Computed properties of BiInF6 (P-3)

This crystal was derived from BiInF6 (R-3) by rearranging the In and Bi atoms into a pattern of space group P-3.

How was it computed?
Structure relaxed by r2SCAN in the program VASP. Relaxed separately: the hybrid HSE06 (VASP), PBEsol (GPAW) and the machine-learned potential SevenNet-l3i5.

Computing times, on virtual CPUs of a shared AMD EPYC server
Method | k-points | One run
r2SCAN (VASP) | 5×5×2 | not given
r2SCAN (GPAW) | 5×5×2 | 44 min on 8 CPUs
PBEsol (GPAW) | 5×5×2 | 5.7 min on 8 CPUs
HSE06 (VASP) | 3×3×1 | not given
revPBE0 (VASP) | 3×3×1 | not given
SevenNet-l3i5 | n/a | 1.3 s on 1 CPU
One run is the wall time to compute the 24-atom cell from scratch, at fixed geometry with those k-points, plus any analysis of its bands, orbitals and charges, which differs between methods. Semilocal runs correct the energies, forces and stresses of HSE06 (VASP) for a coarse k-mesh, and a single run's time leaves them out.

Spin-orbit coupling is left out of the properties listed below, though the crystal holds Bi. The HSE06 k-mesh is coarse, which can put its gap about 0.05 eV off.

Where are the atoms?
The crystal is trigonal, P-3 (No. 147), with a = 5.395 Å, c = 15.685 Å. Its sites are F 6g (0.3334, 0.0354, 0.5760), 6g (0.0219, 0.3622, 0.2678), 6g (0.3377, 0.3204, 0.0903); In 2d (1/3, 2/3, 0.3479), 1b (0, 0, 1/2); Bi 1a (0, 0, 0), 2d (2/3, 1/3, 0.1824). In has 6 F at 2.08 to 2.09 Å; Bi has 6 F at 2.26 to 2.28 Å.

What is known of its stability?
At 0 K, SevenNet-l3i5 finds no imaginary vibration at the zone centre. In r2SCAN another ordering, of space group R-3, lies 4 meV/atom lower.

What does the calculation predict?
Property | r2SCAN | HSE06 | PBEsol | SevenNet-l3i5
Band gap (eV) | 3.58 | 4.27 | 2.84 | n/a
Formation energy (eV/atom) | −2.659 | −2.550 | −2.424 | −2.507
Volume per atom (Å³) | 16.47 | 19.15 | 17.47 | 18.91
Bulk modulus (GPa) | n/a | n/a | n/a | 12
Harmonic-mean electron mass (m_e) | 0.840 | n/a | 0.783 | n/a
Harmonic-mean hole mass (m_e) | 2.78 | n/a | 2.35 | n/a

In r2SCAN the gap is direct in this ordered cell; the valence edge is mainly F p and Bi s.